Relaxed structures: CaGe2O5

In CaGe2O5, one Ca atom in 4 was replaced by Mg, Ba or Hf. All runs used one cell of 32 atoms, in which the atoms and the lattice relaxed.

Mg substituting for Ca in CaGe2O5 (P-1), 1 in 4, relaxed in HSE06:
32
Lattice="3.7424 5.2735 -0.0498 3.007 -2.9658 -6.2827 -3.9409 2.3611 -6.3398" pbc="T T T"
O 2.958 3.756 -11.114
O 1.192 1.89 -10.219
Ge 2.066 3.49 -9.542
O -1.557 2.643 -8.983
O 3.704 2.595 -9.007
O -0.934 -0.135 -8.899
Ge -1.4 1.242 -7.942
Ge 3.939 1.227 -7.938
O 1.236 3.209 -7.928
Ca 0.979 -0.788 -7.713
Ca -0.615 4.525 -7.74
O 2.461 0.913 -7.072
O 0.85 6.207 -7.145
O -0.156 1.239 -6.696
O 5.186 1.342 -6.72
Ge 1.435 2.314 -6.341
Ge -3.908 2.391 -6.343
O -2.255 3.301 -6.099
O 3.042 3.413 -6.003
O 0.373 3.726 -5.57
O 2.077 -1.472 -5.43
Ca 1.817 5.439 -4.945
O 1.618 1.4 -4.754
Ge 4.264 3.427 -4.729
Ge -1.161 3.451 -4.75
Mg 3.247 0.222 -4.545
O 4.345 1.96 -3.776
O 3.728 4.787 -3.77
O -0.951 2.059 -3.71
Ge 0.697 1.189 -3.165
O 1.457 2.823 -2.6
O -0.143 0.942 -1.572

Mg substituting for Ca in CaGe2O5 (P-1), 1 in 4, relaxed in PBEsol:
32
Lattice="3.7221 5.2648 -0.0443 3.0011 -2.9747 -6.2782 -3.9592 2.3787 -6.3527" pbc="T T T"
O 2.947 3.743 -11.117
O 1.147 1.885 -10.208
Ge 2.035 3.491 -9.543
O 3.693 2.604 -9.014
O -1.574 2.669 -9
O -0.922 -0.116 -8.924
Ge -1.42 1.257 -7.954
Ge 3.919 1.223 -7.938
O 1.187 3.227 -7.927
Ca 0.945 -0.792 -7.706
Ca -0.663 4.527 -7.735
O 0.795 6.197 -7.159
O 2.42 0.893 -7.088
O -0.193 1.229 -6.668
O 5.14 1.307 -6.667
Ge -3.929 2.407 -6.355
Ge 1.411 2.314 -6.343
O -2.259 3.327 -6.139
O 3.033 3.421 -6.031
O 0.365 3.747 -5.566
O 2.088 -1.462 -5.419
Ca 1.806 5.445 -4.963
O 1.615 1.386 -4.76
Ge -1.181 3.454 -4.751
Ge 4.24 3.416 -4.718
Mg 3.251 0.205 -4.57
O 4.317 1.94 -3.757
O -0.981 2.054 -3.701
O 3.674 4.77 -3.747
Ge 0.686 1.189 -3.165
O 1.469 2.83 -2.617
O -0.177 0.955 -1.568

Mg substituting for Ca in CaGe2O5 (P-1), 1 in 4, relaxed in r2SCAN:
32
Lattice="3.728 5.2629 -0.0403 2.9983 -2.973 -6.275 -3.9529 2.3642 -6.342" pbc="T T T"
O 2.932 3.733 -11.105
O 1.162 1.871 -10.187
Ge 2.04 3.478 -9.53
O -1.571 2.648 -8.983
O 3.688 2.591 -8.998
O -0.939 -0.13 -8.914
Ge -1.413 1.241 -7.948
Ge 3.923 1.216 -7.933
O 1.211 3.212 -7.914
Ca 0.955 -0.794 -7.703
Ca -0.649 4.518 -7.726
O 2.438 0.9 -7.073
O 0.818 6.196 -7.144
O -0.181 1.23 -6.681
O 5.155 1.318 -6.691
Ge 1.417 2.307 -6.333
Ge -3.921 2.394 -6.344
O -2.266 3.313 -6.101
O 3.029 3.409 -6
O 0.361 3.725 -5.557
O 2.075 -1.472 -5.416
Ca 1.809 5.432 -4.949
O 1.606 1.384 -4.754
Ge -1.176 3.447 -4.739
Ge 4.242 3.414 -4.709
Mg 3.243 0.206 -4.555
O 4.324 1.939 -3.763
O -0.967 2.049 -3.703
O 3.698 4.765 -3.738
Ge 0.689 1.185 -3.161
O 1.455 2.825 -2.614
O -0.151 0.95 -1.565

Ba substituting for Ca in CaGe2O5 (P-1), 1 in 4, relaxed in HSE06:
32
Lattice="3.9524 5.3672 -0.0124 3.1508 -3.0472 -6.4134 -3.9956 2.2375 -6.3169" pbc="T T T"
O 3.171 3.644 -11.162
O 0.699 4.287 -10.065
O 1.871 1.581 -10.007
Ge 2.38 3.467 -9.521
O -0.916 -0.145 -9.014
O 4.061 2.725 -8.921
Ca 1.213 -0.714 -7.977
Ge 4.172 1.211 -8.04
O 1.466 3.217 -7.966
Ge -1.388 1.153 -7.914
Ca -0.44 4.533 -7.901
O 2.693 0.951 -7.125
O 1.098 6.166 -7.027
O 5.557 1.135 -6.944
O 0.007 1.166 -6.857
Ge 1.537 2.303 -6.38
O -2.349 3.199 -5.878
O 1.869 -1.75 -5.838
O 3.038 3.406 -5.842
O 0.388 3.679 -5.722
Ba 3.592 -0.06 -4.835
O 1.56 1.407 -4.791
Ge 4.439 3.433 -4.792
Ca 1.899 5.332 -4.785
Ge -1.015 3.323 -4.739
O -0.919 1.869 -3.771
O 4.054 4.779 -3.742
Ge 0.748 1.148 -3.177
O 1.413 2.921 -2.684
O 2.4 0.411 -2.497
O -0.095 0.924 -1.564
Ge 3.916 5.305 -0.047

Ba substituting for Ca in CaGe2O5 (P-1), 1 in 4, relaxed in PBEsol:
32
Lattice="3.9319 5.3531 -0.0026 3.1378 -3.0533 -6.4047 -4.0169 2.251 -6.3312" pbc="T T T"
O 3.141 3.612 -11.165
O 1.814 1.565 -9.959
O 0.636 4.282 -10.045
Ge 2.339 3.46 -9.516
O -0.912 -0.129 -9.049
O 4.041 2.729 -8.923
Ca 1.17 -0.717 -7.958
Ge 4.138 1.2 -8.044
O 1.407 3.232 -7.958
Ge -1.414 1.161 -7.93
Ca -0.5 4.528 -7.887
O 2.648 0.925 -7.129
O 1.035 6.143 -7.043
O 5.506 1.104 -6.903
O -0.04 1.146 -6.82
Ge 1.509 2.3 -6.376
O -2.342 3.216 -5.928
O 3.025 3.417 -5.872
O 1.869 -1.733 -5.824
O 0.383 3.702 -5.708
Ba 3.601 -0.064 -4.85
O 1.56 1.377 -4.796
Ge 4.405 3.421 -4.768
Ca 1.891 5.337 -4.807
Ge -1.035 3.328 -4.733
O -0.953 1.862 -3.763
O 3.984 4.76 -3.703
Ge 0.734 1.146 -3.177
O 1.427 2.924 -2.714
O 2.407 0.413 -2.509
O -0.117 0.954 -1.555
Ge 3.892 5.291 -0.039

Ba substituting for Ca in CaGe2O5 (P-1), 1 in 4, relaxed in r2SCAN:
32
Lattice="3.9355 5.3524 0.0041 3.138 -3.059 -6.406 -4.0161 2.2395 -6.3245" pbc="T T T"
O 3.128 3.61 -11.153
O 1.835 1.551 -9.97
O 0.653 4.272 -10.041
Ge 2.343 3.45 -9.507
O -0.929 -0.142 -9.033
O 4.033 2.713 -8.91
Ca 1.178 -0.723 -7.963
Ge 4.141 1.193 -8.036
O 1.427 3.21 -7.951
Ge -1.414 1.149 -7.921
Ca -0.491 4.517 -7.881
O 2.656 0.932 -7.126
O 1.046 6.143 -7.028
O 5.514 1.109 -6.916
O -0.036 1.152 -6.833
Ge 1.512 2.291 -6.37
O -2.345 3.192 -5.902
O 1.862 -1.755 -5.828
O 3.026 3.393 -5.847
O 0.378 3.678 -5.704
Ba 3.593 -0.072 -4.839
O 1.545 1.385 -4.789
Ge 4.411 3.414 -4.765
Ca 1.887 5.325 -4.79
Ge -1.032 3.317 -4.729
O -0.939 1.859 -3.765
O 4.013 4.754 -3.706
Ge 0.735 1.142 -3.173
O 1.408 2.921 -2.697
O 2.394 0.407 -2.496
O -0.104 0.937 -1.556
Ge 3.895 5.289 -0.033

Hf substituting for Ca in CaGe2O5 (P-1), 1 in 4, relaxed in HSE06:
32
Lattice="3.7181 5.4837 -0.0208 3.0727 -3.1803 -6.2911 -3.9236 2.4249 -6.2493" pbc="T T T"
O 3.022 3.684 -11.022
O 1.241 1.796 -10.174
Ge 2.174 3.611 -9.385
O -1.17 2.556 -9.07
O -0.838 -0.23 -8.862
O 3.68 2.776 -8.788
Ge -1.243 1.217 -7.972
O 1.212 3.367 -7.892
Ca -0.734 4.624 -7.792
Ca 1.114 -0.824 -7.699
Ge 4.25 1.365 -7.749
O 5.662 2.533 -7.296
O 0.885 6.398 -7.229
O 2.602 1.084 -6.946
O -0.016 1.241 -6.718
O 4.83 0.328 -6.362
Ge 1.44 2.447 -6.348
Ge 0.02 7.672 -6.262
O -2.292 3.262 -6.114
O 3.085 3.606 -5.929
O 0.299 3.809 -5.587
O 2.193 -1.322 -5.317
Hf 3.391 0.291 -4.907
O 1.72 1.578 -4.724
Ge -1.215 3.547 -4.716
Ge 4.338 3.675 -4.685
Ca 1.731 5.315 -4.482
O 4.468 2.047 -3.929
O 0.125 -0.467 -3.69
O -1.048 2.148 -3.7
Ge 0.715 1.319 -3.118
O 1.668 3.565 -2.799

Hf substituting for Ca in CaGe2O5 (P-1), 1 in 4, relaxed in PBEsol:
32
Lattice="3.7194 5.4283 -0.0377 3.0383 -3.1046 -6.2382 -3.9718 2.4511 -6.2845" pbc="T T T"
O 2.972 3.735 -11.028
O 1.144 1.881 -10.147
Ge 2.091 3.613 -9.407
O -1.252 2.653 -9.066
O -0.914 -0.152 -8.86
O 3.623 2.771 -8.834
Ge -1.343 1.3 -7.959
O 1.157 3.388 -7.875
Ca -0.732 4.67 -7.77
Ca 0.985 -0.761 -7.698
Ge 4.197 1.392 -7.748
O 5.616 2.59 -7.366
O 0.786 6.42 -7.241
O 2.527 1.034 -6.962
O -0.108 1.263 -6.674
O 4.806 0.428 -6.302
Ge 1.394 2.44 -6.347
Ge -3.809 2.336 -6.24
O -2.289 3.317 -6.181
O 3.101 3.581 -5.976
O 0.301 3.846 -5.573
O 2.254 -1.42 -5.258
Hf 3.353 0.31 -4.885
O 1.702 1.568 -4.722
Ge -1.237 3.554 -4.736
Ge 4.315 3.63 -4.668
Ca 1.768 5.372 -4.573
O 4.411 2.015 -3.869
O 0.115 -0.441 -3.675
O -1.088 2.164 -3.692
Ge 0.726 1.401 -3.05
O 1.676 3.46 -2.829

Hf substituting for Ca in CaGe2O5 (P-1), 1 in 4, relaxed in r2SCAN:
32
Lattice="3.7094 5.4689 -0.0239 3.0647 -3.1674 -6.2549 -3.9398 2.4392 -6.2384" pbc="T T T"
O 2.993 3.691 -10.994
O 1.21 1.819 -10.121
Ge 2.146 3.606 -9.359
O -1.19 2.578 -9.035
O -0.846 -0.212 -8.843
O 3.662 2.776 -8.769
Ge -1.262 1.229 -7.946
O 1.191 3.376 -7.857
Ca -0.752 4.627 -7.768
Ge 4.23 1.363 -7.735
Ca 1.084 -0.814 -7.65
O 5.643 2.533 -7.286
O 0.853 6.387 -7.214
O 2.575 1.078 -6.928
O -0.05 1.244 -6.667
O 4.814 0.329 -6.336
Ge 1.42 2.451 -6.319
Ge -0.01 7.683 -6.262
O -2.294 3.273 -6.11
O 3.079 3.613 -5.914
O 0.288 3.826 -5.564
O 2.194 -1.33 -5.284
Hf 3.373 0.295 -4.884
O 1.706 1.579 -4.697
Ge -1.227 3.557 -4.697
Ge 4.318 3.672 -4.647
Ca 1.74 5.348 -4.514
O 4.444 2.041 -3.894
O 0.122 -0.447 -3.652
O -1.06 2.15 -3.683
Ge 0.705 1.352 -3.081
O 1.662 3.55 -2.826
